Relaxed structures: TaNb2WS8

In TaNb2WS8, a fraction x of the S atoms was replaced by O. Every composition used one cell of 12 atoms with 8 of these sites, and the atoms and the lattice relaxed.

TaNb2WS8 (Imm2), relaxed in rev-vdW-DF2 (VASP):
{"group": "Imm2", "cell": {"a": 3.285, "b": 24.444, "c": 5.693}, "sites": [["Nb", "4d", 0, 0.25, 0.6671], ["S", "4d", 0, 0.064, 0.6621], ["S", "4d", 0, 0.1853, 0.3336], ["S", "4d", 0, 0.3146, 0.3338], ["S", "4d", 0, 0.4371, 0.671], ["Ta", "2b", 0, 0.5, 0.3295], ["W", "2a", 0, 0, 0.3354]]}

TaNb2WS2O6 (Cm), relaxed in rev-vdW-DF2 (VASP):
{"group": "Cm", "cell": {"a": 22.527, "b": 3.017, "c": 5.233, "beta": 102.35}, "sites": [["Nb", "2a", 0.2518, 0, 0.5766], ["Nb", "2a", 0.2561, 0.5, 0.1108], ["O", "2a", 0.0546, 0.5, 0.8865], ["O", "2a", 0.0593, 0, 0.3778], ["O", "2a", 0.1998, 0.5, 0.3763], ["O", "2a", 0.3025, 0, 0.9436], ["O", "2a", 0.3077, 0.5, 0.4871], ["O", "2a", 0.4515, 0.5, 0.2849], ["S", "2a", 0.1781, 0, 0.8608], ["S", "2a", 0.4294, 0, 0.7566], ["Ta", "2a", 0.0053, 0.5, 0.1811], ["W", "2a", 0.0038, 0, 0.658]]}

TaNb2WO8 (Imm2), relaxed in rev-vdW-DF2 (VASP):
{"group": "Imm2", "cell": {"a": 2.923, "b": 19.496, "c": 5.114}, "sites": [["Nb", "4d", 0, 0.2499, 0.6545], ["O", "4d", 0, 0.0612, 0.6662], ["O", "4d", 0, 0.1895, 0.3342], ["O", "4d", 0, 0.3108, 0.3348], ["O", "4d", 0, 0.4389, 0.6744], ["Ta", "2b", 0, 0.5, 0.3336], ["W", "2a", 0, 0, 0.3381]]}
